Relaxed structures: Au3Ag3Sn2

The amount of Bi in Au3Ag3Sn2 was varied, by putting it in place of one Sn atom (site 1 of 2) in cells of 24 and 16 atoms. In each cell the atoms and the lattice relaxed.

Bi substituting for Sn (site 1 of 2) in Au3Ag3Sn2 (P-6m2), 16.7% Bi, relaxed in PBEsol (GPAW):
{"group": "R32", "cell": {"a": 10.493, "c": 14.127}, "sites": [["Ag", "9d", 0, 0.8355, 0], ["Ag", "18f", 0.0031, 0.8275, 0.6685], ["Au", "9e", 0, 0.4961, 0.5], ["Au", "18f", 0.0062, 0.5113, 0.8315], ["Bi", "3b", 0, 0, 0.5], ["Sn", "6c", 0, 0, 0.1682], ["Sn", "9d", 0, 0.3386, 0]]}

Bi substituting for Sn (site 1 of 2) in Au3Ag3Sn2 (P-6m2), 25% Bi, relaxed in PBEsol (GPAW):
{"group": "P-6m2", "cell": {"a": 6.05, "c": 9.495}, "sites": [["Ag", "6n", 0.3442, 0.1721, 0.2547], ["Au", "3j", 0.5053, 0.0106, 0], ["Au", "3k", 0.5027, 0.0055, 0.5], ["Bi", "1a", 0, 0, 0], ["Sn", "1b", 0, 0, 0.5], ["Sn", "2h", "1/3", "2/3", 0.2481]]}
